Computed properties of LiLu2NbO6 (R3)

LiLu2NbO6 was derived from LiLa2NbO6 (R3) by replacing La by Lu.

Method
We optimised the atoms and lattice with plane-wave PBEsol in our DFT code, keeping the symmetry. We then ran the hybrid HSE06 (our DFT code) on the result. For comparison we relaxed it with the machine-learned potential MACE-MPA-0 and r2SCAN (our DFT code).

Computing times, on virtual CPUs of a shared AMD EPYC server
Method | k-points | One run
PBEsol (our DFT code) | 6×6×6 | 52 s on 1 CPU
r2SCAN (our DFT code) | 6×6×6 | 48 s on 1 CPU
TASK (VASP) | 6×6×6 | not given
HSE12s (our DFT code) | 3×3×3 | 45 s on 1 CPU
HSE06 (our DFT code) | 3×3×3 | 45 s on 1 CPU
HSE06+BSE (VASP) | 5×5×5 | not given
MACE-MPA-0 | n/a | under 1 s on 1 CPU
One run is the wall time to compute the 10-atom cell from scratch, at fixed geometry with those k-points, plus any analysis of its bands, orbitals and charges, which differs between methods. The time of a method with +BSE in its name includes its semilocal bands and screening, but not the run whose gap it borrows.

Structure
The crystal is trigonal (R3). Its primitive cell in extended XYZ format, in Å:
10
Lattice="2.7132 1.5664 4.8802 -2.7132 1.5664 4.8802 0 -3.1329 4.8802" pbc="T T T"
Li 0 0 14.251
O -1.541 -0.03 8.837
O 0.797 -1.32 8.837
O 0.744 1.35 8.837
O -0.735 -1.544 6.555
O 1.704 0.136 6.555
O -0.97 1.408 6.555
Nb 0 0 7.434
Lu 0 0 3.139
Lu 0 0 10.451

Li has 3 O at 2.00 Å; Lu has 6 O at 2.14 to 2.28 Å; Nb has 6 O at 1.92 to 2.08 Å.

Properties
Property | PBEsol | HSE06 | MACE-MPA-0 | r2SCAN
Band gap (eV) | 3.79 | 5.50 | n/a | 4.21
Formation energy (eV/atom) | −3.088 | n/a | −3.240 | −3.299
Volume per atom (Å³) | 12.44 | n/a | 13.03 | 12.64
Mean static permittivity | 17.1 | n/a | n/a | 16.0
Bulk modulus (GPa) | 72 | n/a | 93 | 79
Mean electronic permittivity | 4.40 | n/a | n/a | 4.02
Shear modulus (GPa) | 54 | n/a | 57 | 57

In PBEsol the gap is nearly direct; the valence edge is mainly O p; the conduction edge is mainly Nb d.

Stability
At 0 K, PBEsol finds no imaginary vibration at the zone centre.